Crystal record: LaZnSb (P63/mmc)

This crystal was modelled from LaAuSb (P63/mmc) by replacing Au by Zn.

The geometry is from r2SCAN (our DFT code, 500 eV cutoff) under symmetry constraints. Single-point runs followed with the hybrid HSE06 (our DFT code). Values from PBEsol (our DFT code) follow a separate relaxation.

Computing times, on virtual CPUs of a shared AMD EPYC server
Method | k-points | One run
r2SCAN (our DFT code) | 8×8×2 | 61 s on 1 CPU
r2SCAN (VASP) | 8×8×2 | not given
PBEsol (our DFT code) | 8×8×2 | 30 s on 1 CPU
mBEEF (VASP) | 8×8×2 | not given
r2SCAN+SOC (our DFT code) | 8×8×2 | 64 s on 2 CPUs
HSE06 (our DFT code) | 8×8×2 | 47 s on 8 CPUs
sX-LDA (VASP) | 5×5×1 | not given
One run is the wall time to compute the 12-atom cell from scratch, at fixed geometry with those k-points, plus any analysis of its bands, orbitals and charges, which differs between methods.

A machine-learned potential finds that this structure, once disturbed, distorts and gains at least 26 meV per atom. HSE06 tends to make a metal's bands too wide and its moments too large, so a GGA is often nearer to measurement. The density of states is a broadened average over interpolated bands, and can be 20% or more from the value at the Fermi level itself. A review of the runs doubts the volume per atom, formation energy, bulk modulus and shear modulus from PET-MAD-S 1.6, as this method may have relaxed the cell to another structure than the given one.

Formation energy (eV/atom): r2SCAN gives −0.840, PBEsol gives −0.738
Volume per atom (Å³): r2SCAN gives 26.02, PBEsol gives 24.85
Bulk modulus (GPa): PBEsol gives 67
Density of states within 0.4 eV of E_F (states/eV per atom): r2SCAN gives 0.47, HSE06 gives 0.34, PBEsol gives 0.48
Shear modulus (GPa): PBEsol gives 32
Debye temperature from elasticity (K): PBEsol gives 240

It has no band gap in r2SCAN. It has none in HSE06 either.

At 0 K, the machine-learned potential PET-MAD-S 1.6 finds no imaginary vibration in a supercell of 48 atoms.

The crystal is hexagonal (P63/mmc). Its primitive cell in POSCAR format:
LaZnSb
1.0
4.4874 0 0
-2.2437 3.8862 0
0 0 17.9036
Sb La Zn
4 4 4
Direct
0.3333 0.6667 0.6179
0.6667 0.3333 0.3821
0.6667 0.3333 0.1179
0.3333 0.6667 0.8821
0 0 0
0 0 0.5
0 0 0.25
0 0 0.75
0.3333 0.6667 0.145
0.6667 0.3333 0.855
0.6667 0.3333 0.645
0.3333 0.6667 0.355